Relaxed structures: Ti3Se4

Films of Ti3Se4 with (010) faces were cut to different thicknesses. Each has the bulk's composition, and bare surfaces. The in-plane lattice was held at the bulk's, and all atoms relaxed.

Ti3Se4 (C2/m), relaxed in r2SCAN:
{"group": "C2/m", "cell": {"a": 13.524, "b": 3.559, "c": 6.492, "beta": 118.49}, "sites": [["Se", "4i", 0.1117, 0, 0.4489], ["Se", "4i", 0.133, 0.5, 0.964], ["Ti", "2a", 0, 0, 0], ["Ti", "4i", 0.2497, 0.5, 0.7075]]}

Ti3Se4 (C2/m), relaxed in PBEsol:
{"group": "C2/m", "cell": {"a": 13.368, "b": 3.469, "c": 6.386, "beta": 117.81}, "sites": [["Se", "4i", 0.1085, 0, 0.4473], ["Se", "4i", 0.1334, 0.5, 0.9603], ["Ti", "2a", 0, 0, 0], ["Ti", "4i", 0.249, 0.5, 0.7052]]}

The (010) surface of Ti3Se4 (C2/m), 3.5 Å film, relaxed in r2SCAN:
14
Lattice="11.8869 0.0543 0 -0.0521 6.4914 0 0 0 14.7347" pbc="T T F"
Se 1.533 1.526 6.117
Se 7.463 1.754 6.133
Se 4.372 4.791 6.133
Se 10.302 5.019 6.117
Ti 0 0 7.361
Ti 3.084 0.015 7.366
Ti 2.834 3.258 7.368
Ti 5.917 3.273 7.373
Ti 9.001 3.288 7.368
Ti 8.751 6.531 7.366
Se 10.342 1.573 8.601
Se 4.384 1.746 8.617
Se 7.451 4.799 8.617
Se 1.493 4.973 8.601

The (010) surface of Ti3Se4 (C2/m), 3.5 Å film, relaxed in PBEsol:
14
Lattice="11.8252 0 0 -0.081 6.3856 0 0 0 14.7347" pbc="T T F"
Se 1.522 1.503 6.107
Se 10.222 4.882 6.107
Se 7.387 1.668 6.167
Se 4.357 4.718 6.167
Ti 0 0 7.345
Ti 3.059 0.003 7.363
Ti 2.813 3.19 7.371
Ti 5.872 3.193 7.389
Ti 8.931 3.196 7.371
Ti 8.685 6.382 7.363
Se 10.31 1.525 8.567
Se 4.35 1.69 8.628
Se 7.394 4.696 8.628
Se 1.434 4.86 8.567

The (010) surface of Ti3Se4 (C2/m), 5.2 Å film, relaxed in r2SCAN:
21
Lattice="11.8869 0.0543 0 -0.0521 6.4914 0 0 0 16.4693" pbc="T T F"
Se 7.706 1.913 5.936
Se 4.129 4.632 5.936
Se 1.598 0.741 6.323
Se 10.237 5.805 6.323
Ti 5.917 3.273 6.92
Ti 2.833 2.8 6.953
Ti 9.002 3.746 6.953
Ti 0 0 8.235
Ti 8.99 0.363 8.235
Se 4.692 1.501 8.235
Se 10.615 2.362 8.235
Se 1.22 4.183 8.235
Se 7.143 5.045 8.235
Ti 2.845 6.183 8.235
Ti 2.833 2.8 9.517
Ti 5.917 3.273 9.549
Ti 9.002 3.746 9.517
Se 1.598 0.741 10.146
Se 10.237 5.805 10.146
Se 7.706 1.913 10.533
Se 4.129 4.632 10.533

The (010) surface of Ti3Se4 (C2/m), 5.2 Å film, relaxed in PBEsol:
21
Lattice="11.8252 0 0 -0.081 6.3856 0 0 0 16.4693" pbc="T T F"
Se 7.652 1.775 6.005
Se 4.092 4.61 6.005
Se 1.594 0.683 6.352
Se 10.151 5.703 6.352
Ti 5.872 3.193 6.932
Ti 2.828 2.727 6.96
Ti 8.916 3.659 6.96
Ti 0 0 8.235
Ti 8.879 0.405 8.235
Se 4.665 1.432 8.235
Se 10.565 2.328 8.235
Se 1.179 4.057 8.235
Se 7.079 4.954 8.235
Ti 2.865 5.981 8.235
Ti 2.828 2.727 9.509
Ti 5.872 3.193 9.537
Ti 8.916 3.659 9.509
Se 1.594 0.683 10.118
Se 10.151 5.703 10.118
Se 7.652 1.775 10.465
Se 4.092 4.61 10.465

The (010) surface of Ti3Se4 (C2/m), 6.9 Å film, relaxed in r2SCAN:
28
Lattice="11.8869 0.0543 0 -0.0521 6.4914 0 0 0 18.204" pbc="T T F"
Se 7.652 1.845 6.03
Se 4.183 4.7 6.03
Se 1.655 0.918 6.075
Se 10.18 5.628 6.075
Ti 2.717 2.929 7.025
Ti 5.917 3.273 7.042
Ti 9.117 3.616 7.025
Ti 0 0 7.916
Ti 8.917 0.292 8.021
Ti 2.918 6.253 8.021
Se 10.547 2.186 8.351
Se 1.288 4.36 8.351
Se 4.411 2.013 8.516
Se 7.424 4.532 8.516
Se 1.506 1.259 9.689
Se 10.329 5.286 9.689
Se 7.258 1.142 9.853
Se 4.577 5.404 9.853
Ti 8.888 3.035 10.183
Ti 2.947 3.511 10.183
Ti 5.917 3.273 10.288
Ti 0 0 11.162
Ti 3.2 0.343 11.179
Ti 8.635 6.202 11.179
Se 4.262 2.355 12.129
Se 7.572 4.19 12.129
Se 10.152 1.482 12.174
Se 1.683 5.064 12.174

The (010) surface of Ti3Se4 (C2/m), 6.9 Å film, relaxed in PBEsol:
28
Lattice="11.8252 0 0 -0.081 6.3856 0 0 0 18.204" pbc="T T F"
Se 1.742 0.749 5.966
Se 10.002 5.636 5.966
Se 7.65 1.966 6.166
Se 4.094 4.419 6.166
Ti 2.583 2.678 7.229
Ti 9.161 3.708 7.229
Ti 5.872 3.193 7.337
Ti 0 0 7.706
Ti 8.762 0.332 7.974
Ti 2.982 6.054 7.974
Se 10.541 2.04 8.387
Se 1.203 4.345 8.387
Se 4.328 1.902 8.738
Se 7.416 4.483 8.738
Se 1.544 1.291 9.466
Se 10.201 5.095 9.466
Se 7.157 1.152 9.817
Se 4.588 5.233 9.817
Ti 8.935 2.861 10.23
Ti 2.809 3.525 10.23
Ti 5.872 3.193 10.498
Ti 0 0 10.867
Ti 3.289 0.515 10.975
Ti 8.455 5.871 10.975
Se 10.047 1.227 12.038
Se 1.697 5.159 12.038
Se 4.13 2.443 12.238
Se 7.614 3.942 12.238

The (010) surface of Ti3Se4 (C2/m), 8.7 Å film, relaxed in r2SCAN:
35
Lattice="11.8869 0.0543 0 -0.0521 6.4914 0 0 0 19.9387" pbc="T T F"
Se 7.62 1.703 6.037
Se 4.215 4.843 6.037
Se 1.552 0.996 6.246
Se 10.283 5.55 6.246
Ti 5.917 3.273 6.928
Ti 2.794 3.025 6.976
Ti 9.041 3.52 6.976
Ti 0 0 8.036
Ti 8.969 0.391 7.974
Ti 2.866 6.154 7.974
Se 4.505 1.803 8.274
Se 10.624 2.291 8.281
Se 1.211 4.255 8.281
Se 7.33 4.742 8.274
Se 1.594 0.906 9.969
Se 7.468 1.243 9.969
Ti 2.923 3.258 9.969
Ti 5.917 3.273 9.969
Ti 8.912 3.288 9.969
Se 4.367 5.303 9.969
Se 10.241 5.64 9.969
Se 4.505 1.803 11.665
Se 10.624 2.291 11.658
Se 1.211 4.255 11.658
Se 7.33 4.742 11.665
Ti 0 0 11.903
Ti 8.969 0.391 11.965
Ti 2.866 6.154 11.965
Ti 2.794 3.025 12.963
Ti 5.917 3.273 13.01
Ti 9.041 3.52 12.963
Se 1.552 0.996 13.693
Se 10.283 5.55 13.693
Se 7.62 1.703 13.902
Se 4.215 4.843 13.902

The (010) surface of Ti3Se4 (C2/m), 8.7 Å film, relaxed in PBEsol:
35
Lattice="11.8252 0 0 -0.081 6.3856 0 0 0 19.9387" pbc="T T F"
Se 7.563 1.592 6.127
Se 4.181 4.794 6.127
Se 1.544 0.961 6.3
Se 10.2 5.425 6.3
Ti 2.767 2.976 7.035
Ti 5.872 3.193 6.957
Ti 8.977 3.409 7.035
Ti 0 0 8.07
Ti 8.911 0.35 8.069
Ti 2.833 6.035 8.069
Se 4.471 1.751 8.313
Se 10.589 2.216 8.335
Se 1.155 4.17 8.335
Se 7.273 4.635 8.313
Se 1.571 0.908 9.969
Se 7.364 1.153 9.969
Ti 2.901 3.223 9.969
Ti 5.872 3.193 9.969
Ti 8.843 3.163 9.969
Se 4.381 5.233 9.969
Se 10.174 5.478 9.969
Se 4.471 1.751 11.626
Se 10.589 2.216 11.604
Se 1.155 4.17 11.604
Se 7.273 4.635 11.626
Ti 0 0 11.869
Ti 8.911 0.35 11.87
Ti 2.833 6.035 11.87
Ti 2.767 2.976 12.904
Ti 8.977 3.409 12.904
Ti 5.872 3.193 12.982
Se 1.544 0.961 13.639
Se 10.2 5.425 13.639
Se 7.563 1.592 13.812
Se 4.181 4.794 13.812
